Relaxed structures: W2Mo

Biaxial strain was applied to W2Mo in the (0001) plane. Positive strain is tensile. Indices refer to the conventional cell of the ordered crystal (P-3m1). On the cubic axes of the simpler crystal in which Mo and W aren't told apart, (0001) is of the type {111}. The atoms and the rest of the lattice relaxed, so that the only stress is the imposed one.

W2Mo (P-3m1), -0.75% biaxial strain in the (0001) plane, relaxed in PBEsol:
{"group": "P-3m1", "cell": {"a": 4.417, "c": 2.743}, "sites": [["Mo", "1a", 0, 0, 0], ["W", "2d", "1/3", "2/3", 0.6686]]}

W2Mo (P-3m1), +0.75% biaxial strain in the (0001) plane, relaxed in PBEsol:
{"group": "P-3m1", "cell": {"a": 4.484, "c": 2.708}, "sites": [["Mo", "1a", 0, 0, 0], ["W", "2d", "1/3", "2/3", 0.6687]]}

W2Mo (P-3m1), +1.5% biaxial strain in the (0001) plane, other dimensions held, relaxed in PBEsol:
{"group": "P-3m1", "cell": {"a": 4.517, "c": 2.724}, "sites": [["Mo", "1a", 0, 0, 0], ["W", "2d", "1/3", "2/3", 0.6685]]}
